Relaxed structures: Au4Ag

One point defect at a time was put into Au4Ag: Au vacancy (next to 12 Au); Ag-on-Au antisite (next to 4 Ag and 8 Au); Ag interstitial. The perfect cell has 25 atoms. Its lattice was held, and the atoms relaxed.

Au4Ag (I4/mmm), relaxed in PBEsol:
{"group": "I4/mmm", "cell": {"a": 2.887, "c": 20.289}, "sites": [["Ag", "2a", 0, 0, 0], ["Au", "4e", 0, 0, 0.1999], ["Au", "4e", 0, 0, 0.4008]]}

A neutral Au vacancy (next to 12 Au) in Au4Ag (I4/mmm), 25-atom cell, relaxed in r2SCAN:
{"group": "I4", "cell": {"a": 6.543, "c": 20.415}, "sites": [["Ag", "2a", 0, 0, 0.8004], ["Ag", "8c", 0.0999, 0.6999, 0.3008], ["Au", "2a", 0, 0, 0.1998], ["Au", "2a", 0, 0, 0.4003], ["Au", "2a", 0, 0, 0.5995], ["Au", "8c", 0.0981, 0.7058, 0.0973], ["Au", "8c", 0.0985, 0.7058, 0.902], ["Au", "8c", 0.1, 0.6994, 0.7], ["Au", "8c", 0.1029, 0.6966, 0.5]]}

A neutral Au vacancy (next to 12 Au) in Au4Ag (I4/mmm), 25-atom cell, relaxed in PBEsol:
{"group": "I4", "cell": {"a": 6.456, "c": 20.289}, "sites": [["Ag", "2a", 0, 0, 0.8005], ["Ag", "8c", 0.1002, 0.6999, 0.3008], ["Au", "2a", 0, 0, 0.2], ["Au", "2a", 0, 0, 0.4004], ["Au", "2a", 0, 0, 0.5992], ["Au", "8c", 0.098, 0.7046, 0.0976], ["Au", "8c", 0.0983, 0.7047, 0.9017], ["Au", "8c", 0.1004, 0.6997, 0.7], ["Au", "8c", 0.104, 0.6967, 0.4999]]}

A neutral Ag-on-Au antisite (next to 4 Ag and 8 Au) in Au4Ag (I4/mmm), 25-atom cell, relaxed in r2SCAN:
{"group": "I4", "cell": {"a": 6.543, "c": 20.415}, "sites": [["Ag", "2a", 0, 0, 0.2003], ["Ag", "2a", 0, 0, 0.8], ["Ag", "8c", 0.1004, 0.7001, 0.2999], ["Au", "2a", 0, 0, 0.0003], ["Au", "2a", 0, 0, 0.3987], ["Au", "2a", 0, 0, 0.5998], ["Au", "8c", 0.0993, 0.6992, 0.7007], ["Au", "8c", 0.1, 0.7, 0.5], ["Au", "8c", 0.1003, 0.7001, 0.8994], ["Au", "8c", 0.1003, 0.7008, 0.1003]]}

A neutral Ag-on-Au antisite (next to 4 Ag and 8 Au) in Au4Ag (I4/mmm), 25-atom cell, relaxed in PBEsol:
{"group": "I4", "cell": {"a": 6.456, "c": 20.289}, "sites": [["Ag", "2a", 0, 0, 0.2005], ["Ag", "2a", 0, 0, 0.7999], ["Ag", "8c", 0.1003, 0.7001, 0.2998], ["Au", "2a", 0, 0, 0.0001], ["Au", "2a", 0, 0, 0.3988], ["Au", "2a", 0, 0, 0.6], ["Au", "8c", 0.0995, 0.6994, 0.7007], ["Au", "8c", 0.1001, 0.7, 0.4999], ["Au", "8c", 0.1001, 0.7007, 0.1004], ["Au", "8c", 0.1003, 0.7001, 0.8993]]}

A neutral Ag interstitial in Au4Ag (I4/mmm), 25-atom cell, relaxed in r2SCAN:
26
Lattice="-5.8519 -2.926 0 2.926 -5.8519 0 1.463 4.3889 10.2075" pbc="T T T"
Ag -0.123 -5.841 0.021
Ag -2.91 -5.865 0.114
Ag 2.822 -5.789 0.097
Ag -0.107 -3.044 0.053
Ag -2.977 -2.905 0.065
Au 1.264 -1.448 1.947
Au 1.376 -4.434 2.006
Au -1.472 -4.259 1.975
Au -4.444 -1.542 1.96
Au -1.506 -1.464 2.041
Au -2.944 -5.723 3.602
Au -0.142 -5.917 3.868
Au -3.093 -2.894 3.95
Au 0.099 -3.044 4.138
Au -0.154 0.028 4.132
Au -1.899 -4.335 5.943
Au 2.419 -3.652 5.968
Au -1.292 -1.721 6.101
Au -3.941 -1.527 6.268
Au 1.279 -1.233 6.28
Ag -2.416 0.699 6.299
Au 0.005 -3.013 8.233
Au -0.21 0.093 8.198
Au 2.967 -0.035 8.339
Au -0.024 2.993 8.443
Au -3.061 -0.095 8.638

A neutral Ag interstitial in Au4Ag (I4/mmm), 25-atom cell, relaxed in PBEsol:
26
Lattice="-5.7746 -2.8873 0 2.8873 -5.7746 0 1.4437 4.331 10.1443" pbc="T T T"
Ag -0.094 -5.773 0.008
Ag -2.848 -5.804 0.11
Ag 2.791 -5.712 0.097
Ag -0.098 -3.011 0.063
Ag -2.916 -2.848 0.06
Au -4.358 -1.514 1.949
Au 1.286 -1.427 1.924
Au 1.367 -4.371 1.991
Au -1.452 -4.217 1.958
Au -1.468 -1.448 2.038
Au -2.882 -5.657 3.592
Au -0.119 -5.829 3.867
Au -3.051 -2.851 3.95
Au 0.081 -2.981 4.082
Au -0.143 0.048 4.095
Au -1.885 -4.311 5.92
Au 2.289 -3.58 5.915
Au -1.324 -1.72 6.037
Au 1.229 -1.184 6.211
Au -3.973 -1.475 6.274
Ag -2.403 0.65 6.3
Au 0.018 -2.967 8.154
Au -0.199 0.076 8.155
Au 2.935 -0.036 8.271
Au 0.007 2.941 8.363
Au -3.001 -0.097 8.622
